Relaxed structures: Ba2NbSnO6

One point defect at a time was put into Ba2NbSnO6: O vacancy (next to 2 Sn); Ba vacancy. The perfect cell has 30 atoms. Its lattice was held, and the atoms relaxed.

A neutral O vacancy (next to 2 Sn) in Ba2NbSnO6 (P4/mmm), 30-atom cell, relaxed in PBE (VASP):
{"group": "P2/m", "cell": {"a": 5.942, "b": 8.478, "c": 9.395, "beta": 108.43}, "sites": [["Ba", "2l", 0.5, 0.2567, 0.5], ["Ba", "4o", 0.1473, 0.2512, 0.8268], ["Nb", "1c", 0, 0, 0.5], ["Nb", "2m", 0.3386, 0, 0.1642], ["O", "1a", 0, 0, 0], ["O", "1b", 0, 0.5, 0], ["O", "1d", 0.5, 0, 0], ["O", "2k", 0, 0.2351, 0.5], ["O", "2m", 0.1635, 0, 0.3375], ["O", "2m", 0.3284, 0, 0.6678], ["O", "2n", 0.1774, 0.5, 0.331], ["O", "2n", 0.3131, 0.5, 0.658], ["O", "4o", 0.3228, 0.2274, 0.1756], ["Sn", "1f", 0, 0.5, 0.5], ["Sn", "2n", 0.3462, 0.5, 0.1557]]}

A neutral Ba vacancy in Ba2NbSnO6 (P4/mmm), 30-atom cell, relaxed in PBE (VASP):
29
Lattice="-4.2017 -4.2017 0 0 0 -8.4785 8.4034 -4.2017 0" pbc="T T T"
O 1.974 -4.279 -8.461
Nb 4.346 -4.102 -8.457
O 6.213 -4.103 -8.471
Nb 0.078 -4.037 -8.457
O 0.077 -2.169 -8.471
O 4.103 -2.206 -8.461
Nb 4.361 -8.223 -8.433
O -0.02 -4.332 -6.489
O 4.05 -4.201 -6.489
O 8.346 -4.238 -6.497
Ba 2.143 -6.279 -6.311
Ba 2.103 -2.037 -6.311
Sn 8.38 -4.203 -4.376
Sn -0.054 -4.162 -4.326
Sn 4.221 -4.235 -4.326
O 2.077 -4.194 -4.244
O 4.188 -2.103 -4.244
O 4.114 -6.315 -4.124
O -2.135 -4.268 -4.124
O 6.292 -4.116 -4.115
O 0.065 -2.09 -4.115
Ba 6.335 -6.248 -2.251
Ba 2.11 -6.25 -2.186
Ba 2.132 -2.071 -2.186
O -0.082 -4.26 -1.927
O 4.122 -4.262 -1.927
O 8.322 -4.262 -1.867
O 4.163 -6.336 -0.003
O -2.155 -4.219 -0.003
